Relaxed structures: FeRhPtNi

In FeRhPtNi, every Fe atom was replaced by Mn, Co or Os. Each began in the structure of FeRhPtNi, and the atoms and the lattice relaxed within its symmetry.

FeRhPtNi (Pmmm), spin-polarized, relaxed in AM05 (VASP):
{"group": "Pmmm", "cell": {"a": 3.587, "b": 3.731, "c": 3.8}, "sites": [["Fe", "1a", 0, 0, 0], ["Ni", "1g", 0, 0.5, 0.5], ["Pt", "1d", 0.5, 0, 0.5], ["Rh", "1f", 0.5, 0.5, 0]]}

FeRhPtNi (Pmmm), spin-polarized, relaxed in r2SCAN (VASP):
{"group": "Pmmm", "cell": {"a": 3.582, "b": 3.8, "c": 3.87}, "sites": [["Fe", "1a", 0, 0, 0], ["Ni", "1g", 0, 0.5, 0.5], ["Pt", "1d", 0.5, 0, 0.5], ["Rh", "1f", 0.5, 0.5, 0]]}

MnRhPtNi (Pmmm), spin-polarized, relaxed in r2SCAN (VASP) (doubtful):
{"group": "Pmmm", "cell": {"a": 3.642, "b": 3.803, "c": 3.873}, "sites": [["Mn", "1a", 0, 0, 0], ["Ni", "1g", 0, 0.5, 0.5], ["Pt", "1d", 0.5, 0, 0.5], ["Rh", "1f", 0.5, 0.5, 0]]}

CoRhPtNi (Pmmm), spin-polarized, relaxed in r2SCAN (VASP):
{"group": "Pmmm", "cell": {"a": 3.511, "b": 3.824, "c": 3.863}, "sites": [["Co", "1a", 0, 0, 0], ["Ni", "1g", 0, 0.5, 0.5], ["Pt", "1d", 0.5, 0, 0.5], ["Rh", "1f", 0.5, 0.5, 0]]}

OsRhPtNi (Pmmm), relaxed in AM05 (VASP):
{"group": "Pmmm", "cell": {"a": 3.719, "b": 3.751, "c": 3.778}, "sites": [["Ni", "1d", 0.5, 0, 0.5], ["Os", "1a", 0, 0, 0], ["Pt", "1g", 0, 0.5, 0.5], ["Rh", "1f", 0.5, 0.5, 0]]}

OsRhPtNi (Pmmm), held on the lattice of FeRhPtNi, spin-polarized, relaxed in PBEsol (GPAW):
{"group": "Pmmm", "cell": {"a": 3.598, "b": 3.746, "c": 3.821}, "sites": [["Ni", "1g", 0, 0.5, 0.5], ["Os", "1a", 0, 0, 0], ["Pt", "1d", 0.5, 0, 0.5], ["Rh", "1f", 0.5, 0.5, 0]]}
